Relaxed structures: Cu2TlSe2

A uniaxial stress strained Cu2TlSe2 along [100]. Positive strain is tensile. Indices refer to the conventional cell of the ordered crystal (I4/mmm). The atoms and the rest of the lattice relaxed, so that the only stress is the imposed one.

Cu2TlSe2 (I4/mmm), -1.5% uniaxial strain along [100], relaxed in r2SCAN (our DFT code):
{"group": "Immm", "cell": {"a": 3.799, "b": 3.87, "c": 14.392}, "sites": [["Cu", "4j", 0, 0.5, 0.251], ["Se", "4i", 0, 0, 0.3558], ["Tl", "2a", 0, 0, 0]]}

Cu2TlSe2 (I4/mmm), -1.5% uniaxial strain along [100], relaxed in PBEsol (GPAW):
{"group": "Immm", "cell": {"a": 3.727, "b": 3.803, "c": 14.177}, "sites": [["Cu", "4j", 0, 0.5, 0.2512], ["Se", "4i", 0, 0, 0.3598], ["Tl", "2a", 0, 0, 0]]}

Cu2TlSe2 (I4/mmm), +1.5% uniaxial strain along [100], relaxed in r2SCAN (our DFT code):
{"group": "Immm", "cell": {"a": 3.845, "b": 3.914, "c": 14.235}, "sites": [["Cu", "4j", 0, 0.5, 0.2509], ["Se", "4i", 0, 0, 0.3554], ["Tl", "2a", 0, 0, 0]]}

Cu2TlSe2 (I4/mmm), +1.5% uniaxial strain along [100], relaxed in PBEsol (GPAW):
{"group": "Immm", "cell": {"a": 3.766, "b": 3.841, "c": 14.039}, "sites": [["Cu", "4j", 0, 0.5, 0.2512], ["Se", "4i", 0, 0, 0.3595], ["Tl", "2a", 0, 0, 0]]}

Cu2TlSe2 (I4/mmm), +3% uniaxial strain along [100], relaxed in r2SCAN (our DFT code):
{"group": "Immm", "cell": {"a": 3.834, "b": 3.972, "c": 14.159}, "sites": [["Cu", "4j", 0, 0.5, 0.2518], ["Se", "4i", 0, 0, 0.3552], ["Tl", "2a", 0, 0, 0]]}

Cu2TlSe2 (I4/mmm), +3% uniaxial strain along [100], relaxed in PBEsol (GPAW):
{"group": "Immm", "cell": {"a": 3.75, "b": 3.897, "c": 13.96}, "sites": [["Cu", "4j", 0, 0.5, 0.2522], ["Se", "4i", 0, 0, 0.3594], ["Tl", "2a", 0, 0, 0]]}

Cu2TlSe2 (I4/mmm), +3% uniaxial strain along [100], relaxed in PBE (VASP):
{"group": "Immm", "cell": {"a": 3.859, "b": 4.003, "c": 14.348}, "sites": [["Cu", "4j", 0, 0.5, 0.2519], ["Se", "4i", 0, 0, 0.3555], ["Tl", "2a", 0, 0, 0]]}

Cu2TlSe2 (I4/mmm), +3% uniaxial strain along [100], other dimensions held, relaxed in r2SCAN (our DFT code):
{"group": "Immm", "cell": {"a": 3.856, "b": 3.972, "c": 14.314}, "sites": [["Cu", "4j", 0, 0.5, 0.2515], ["Se", "4i", 0, 0, 0.3541], ["Tl", "2a", 0, 0, 0]]}

Cu2TlSe2 (I4/mmm), +3% uniaxial strain along [100], other dimensions held, relaxed in PBEsol (GPAW):
{"group": "Immm", "cell": {"a": 3.784, "b": 3.897, "c": 14.111}, "sites": [["Cu", "4j", 0, 0.5, 0.2517], ["Se", "4i", 0, 0, 0.358], ["Tl", "2a", 0, 0, 0]]}
